Relaxed structures: InAlO3

In InAlO3, every In atom was replaced by Ga, Y or Bi. Each began in the structure of InAlO3, and the atoms and the lattice relaxed within its symmetry.

YAlO3 (R-3c), held on the lattice of InAlO3, relaxed in PBE (VASP):
{"group": "R-3c", "cell": {"a": 5.23, "c": 13.019}, "sites": [["Al", "6b", 0, 0, 0], ["O", "18e", 0, 0.4262, 0.75], ["Y", "6a", 0, 0, 0.25]]}
